Relaxed structures: InAl4P3As2

Films of InAl4P3As2 with (010) faces were cut to different thicknesses. Each has the bulk's composition, and bare surfaces. Indices refer to the conventional cell of the ordered crystal (Cm). The in-plane lattice was held at the bulk's, and all atoms relaxed.

The (010) surface of InAl4P3As2 (Cm), 4.0 Å film, relaxed in PBE (GPAW):
20
Lattice="12.0487 0.0006 0 -2.6747 9.4615 0 0 0 15.0049" pbc="T T F"
As -0.275 4.412 6.13
As 6.484 6.075 6.063
P 10.638 0.646 6.285
P 5.044 2.416 6.494
P 1.136 8.123 6.475
Al 10.248 2.783 7.156
Al -0.497 6.603 7.211
In 6.262 8.45 7.178
Al 4.901 4.636 7.255
Al 3.595 0.802 7.418
Al 8.282 5.533 7.587
Al -2.46 9.367 7.749
Al 6.865 1.872 7.794
In 1.575 3.719 7.827
Al 2.886 7.514 7.848
P 8.498 3.393 8.53
P 9.731 7.147 8.511
P 3.277 5.377 8.72
As 1.797 1.344 8.942
As 4.412 9.143 8.875

The (010) surface of InAl4P3As2 (Cm), 6.0 Å film, relaxed in PBE (GPAW):
30
Lattice="12.0487 0.0006 0 -2.6747 9.4615 0 0 0 17.0098" pbc="T T F"
As -0.147 4.381 6.107
As 6.81 5.927 6.222
P 10.848 0.6 6.353
P 5.334 2.357 6.38
P 1.298 8.005 6.384
In 6.268 8.44 6.753
Al 3.653 0.806 6.915
Al 10.214 2.791 6.895
Al 4.886 4.588 6.919
Al -0.557 6.657 6.903
Al 11.804 0.082 8.505
As 1.87 1.4 8.505
Al 6.444 2.048 8.505
P 8.534 3.328 8.505
In 1.078 3.954 8.505
P 3.266 5.345 8.505
Al 7.89 5.659 8.505
P 9.798 7.19 8.505
Al 2.384 7.619 8.505
As 4.38 9.106 8.505
Al 3.653 0.806 10.095
Al 10.214 2.791 10.115
Al 4.886 4.588 10.091
Al -0.557 6.657 10.106
In 6.268 8.44 10.257
P 5.334 2.357 10.63
P 1.298 8.005 10.625
P 10.848 0.6 10.657
As 6.81 5.927 10.788
As -0.147 4.381 10.903

The (010) surface of InAl4P3As2 (Cm), 8.0 Å film, relaxed in PBE (GPAW):
40
Lattice="12.0487 0.0006 0 -2.6747 9.4615 0 0 0 19.0147" pbc="T T F"
As -0.192 4.376 6.054
As 6.83 5.94 6.171
P 10.852 0.596 6.37
P 5.316 2.367 6.392
P 1.322 7.995 6.379
In 6.314 8.418 6.878
Al 3.712 0.769 7.037
Al 10.26 2.771 7.011
Al 4.968 4.595 7.02
Al -0.485 6.626 6.997
In 1.22 3.877 8.269
Al 11.89 0.031 8.423
Al 6.503 2.041 8.419
Al 8.003 5.648 8.354
Al 2.476 7.582 8.41
P 3.329 5.331 8.545
As 4.42 9.107 8.544
As 1.94 1.344 8.593
P 8.568 3.308 8.57
P 9.881 7.169 8.56
As 6.627 6.075 10.422
P 1.206 8.039 10.445
P 10.691 0.6 10.47
P 5.194 2.438 10.455
As -0.267 4.376 10.471
Al 9.838 2.851 10.605
Al 4.528 4.762 10.591
Al -0.859 6.771 10.596
Al 3.316 0.916 10.66
In 5.907 8.608 10.746
Al 6.876 1.895 12.018
Al 8.399 5.5 11.978
Al 2.898 7.502 12.004
Al -2.394 9.326 11.994
In 1.627 3.687 12.136
P 8.684 3.264 12.636
P 3.491 5.327 12.645
P 10.003 7.098 12.622
As 2.143 1.209 12.844
As 4.495 9.107 12.961
